Relaxed structures: Ti2CuAl

Biaxial strain was applied to Ti2CuAl in the (001) plane. Positive strain is tensile. Indices refer to the conventional cell of the ordered crystal (Pmmm). On the tetragonal axes of the simpler crystal in which Al and Cu aren't told apart, (001) is of the type {100}. The atoms and the rest of the lattice relaxed, so that the only stress is the imposed one.

Ti2CuAl (Pmmm), relaxed in optB88-vdW (SIESTA):
{"group": "Pmmm", "cell": {"a": 2.874, "b": 3.97, "c": 10.638}, "sites": [["Al", "2q", 0, 0, 0.3671], ["Cu", "2q", 0, 0, 0.121], ["Ti", "1f", 0.5, 0.5, 0], ["Ti", "1h", 0.5, 0.5, 0.5], ["Ti", "2t", 0.5, 0.5, 0.2366]]}

Ti2CuAl (Pmmm), -1.5% biaxial strain in the (001) plane, relaxed in r2SCAN (VASP):
{"group": "Pmmm", "cell": {"a": 2.827, "b": 3.883, "c": 10.754}, "sites": [["Al", "2q", 0, 0, 0.3678], ["Cu", "2q", 0, 0, 0.1208], ["Ti", "1f", 0.5, 0.5, 0], ["Ti", "1h", 0.5, 0.5, 0.5], ["Ti", "2t", 0.5, 0.5, 0.2362]]}

Ti2CuAl (Pmmm), -1.5% biaxial strain in the (001) plane, relaxed in PBEsol (VASP):
{"group": "Pmmm", "cell": {"a": 2.803, "b": 3.863, "c": 10.685}, "sites": [["Al", "2q", 0, 0, 0.3674], ["Cu", "2q", 0, 0, 0.1204], ["Ti", "1f", 0.5, 0.5, 0], ["Ti", "1h", 0.5, 0.5, 0.5], ["Ti", "2t", 0.5, 0.5, 0.236]]}

Ti2CuAl (Pmmm), -1.5% biaxial strain in the (001) plane, relaxed in optB88-vdW (SIESTA):
{"group": "Pmmm", "cell": {"a": 2.832, "b": 3.91, "c": 10.778}, "sites": [["Al", "2q", 0, 0, 0.3672], ["Cu", "2q", 0, 0, 0.1204], ["Ti", "1f", 0.5, 0.5, 0], ["Ti", "1h", 0.5, 0.5, 0.5], ["Ti", "2t", 0.5, 0.5, 0.2359]]}

Ti2CuAl (Pmmm), +1.5% biaxial strain in the (001) plane, relaxed in r2SCAN (VASP):
{"group": "Pmmm", "cell": {"a": 2.913, "b": 4.002, "c": 10.495}, "sites": [["Al", "2q", 0, 0, 0.3675], ["Cu", "2q", 0, 0, 0.1215], ["Ti", "1f", 0.5, 0.5, 0], ["Ti", "1h", 0.5, 0.5, 0.5], ["Ti", "2t", 0.5, 0.5, 0.2376]]}

Ti2CuAl (Pmmm), +1.5% biaxial strain in the (001) plane, relaxed in PBEsol (VASP):
{"group": "Pmmm", "cell": {"a": 2.888, "b": 3.98, "c": 10.42}, "sites": [["Al", "2q", 0, 0, 0.3671], ["Cu", "2q", 0, 0, 0.1211], ["Ti", "1f", 0.5, 0.5, 0], ["Ti", "1h", 0.5, 0.5, 0.5], ["Ti", "2t", 0.5, 0.5, 0.2375]]}

Ti2CuAl (Pmmm), +1.5% biaxial strain in the (001) plane, relaxed in optB88-vdW (SIESTA):
{"group": "Pmmm", "cell": {"a": 2.918, "b": 4.029, "c": 10.516}, "sites": [["Al", "2q", 0, 0, 0.3671], ["Cu", "2q", 0, 0, 0.1212], ["Ti", "1f", 0.5, 0.5, 0], ["Ti", "1h", 0.5, 0.5, 0.5], ["Ti", "2t", 0.5, 0.5, 0.2377]]}

Ti2CuAl (Pmmm), +3% biaxial strain in the (001) plane, relaxed in r2SCAN (VASP):
{"group": "Pmmm", "cell": {"a": 2.956, "b": 4.061, "c": 10.399}, "sites": [["Al", "2q", 0, 0, 0.3674], ["Cu", "2q", 0, 0, 0.1218], ["Ti", "1f", 0.5, 0.5, 0], ["Ti", "1h", 0.5, 0.5, 0.5], ["Ti", "2t", 0.5, 0.5, 0.2385]]}

Ti2CuAl (Pmmm), +3% biaxial strain in the (001) plane, relaxed in PBEsol (VASP):
{"group": "Pmmm", "cell": {"a": 2.931, "b": 4.039, "c": 10.319}, "sites": [["Al", "2q", 0, 0, 0.3671], ["Cu", "2q", 0, 0, 0.1215], ["Ti", "1f", 0.5, 0.5, 0], ["Ti", "1h", 0.5, 0.5, 0.5], ["Ti", "2t", 0.5, 0.5, 0.2384]]}

Ti2CuAl (Pmmm), +3% biaxial strain in the (001) plane, relaxed in optB88-vdW (SIESTA):
{"group": "Pmmm", "cell": {"a": 2.961, "b": 4.088, "c": 10.419}, "sites": [["Al", "2q", 0, 0, 0.3672], ["Cu", "2q", 0, 0, 0.1215], ["Ti", "1f", 0.5, 0.5, 0], ["Ti", "1h", 0.5, 0.5, 0.5], ["Ti", "2t", 0.5, 0.5, 0.2384]]}

Ti2CuAl (Pmmm), +3% biaxial strain in the (001) plane, other dimensions held, relaxed in r2SCAN (VASP):
{"group": "Pmmm", "cell": {"a": 2.956, "b": 4.061, "c": 10.608}, "sites": [["Al", "2q", 0, 0, 0.3674], ["Cu", "2q", 0, 0, 0.1216], ["Ti", "1f", 0.5, 0.5, 0], ["Ti", "1h", 0.5, 0.5, 0.5], ["Ti", "2t", 0.5, 0.5, 0.2377]]}

Ti2CuAl (Pmmm), +3% biaxial strain in the (001) plane, other dimensions held, relaxed in PBEsol (VASP):
{"group": "Pmmm", "cell": {"a": 2.931, "b": 4.039, "c": 10.537}, "sites": [["Al", "2q", 0, 0, 0.3669], ["Cu", "2q", 0, 0, 0.1211], ["Ti", "1f", 0.5, 0.5, 0], ["Ti", "1h", 0.5, 0.5, 0.5], ["Ti", "2t", 0.5, 0.5, 0.2374]]}

Ti2CuAl (Pmmm), +3% biaxial strain in the (001) plane, other dimensions held, relaxed in optB88-vdW (SIESTA):
{"group": "Pmmm", "cell": {"a": 2.961, "b": 4.088, "c": 10.638}, "sites": [["Al", "2q", 0, 0, 0.3669], ["Cu", "2q", 0, 0, 0.1213], ["Ti", "1f", 0.5, 0.5, 0], ["Ti", "1h", 0.5, 0.5, 0.5], ["Ti", "2t", 0.5, 0.5, 0.2375]]}
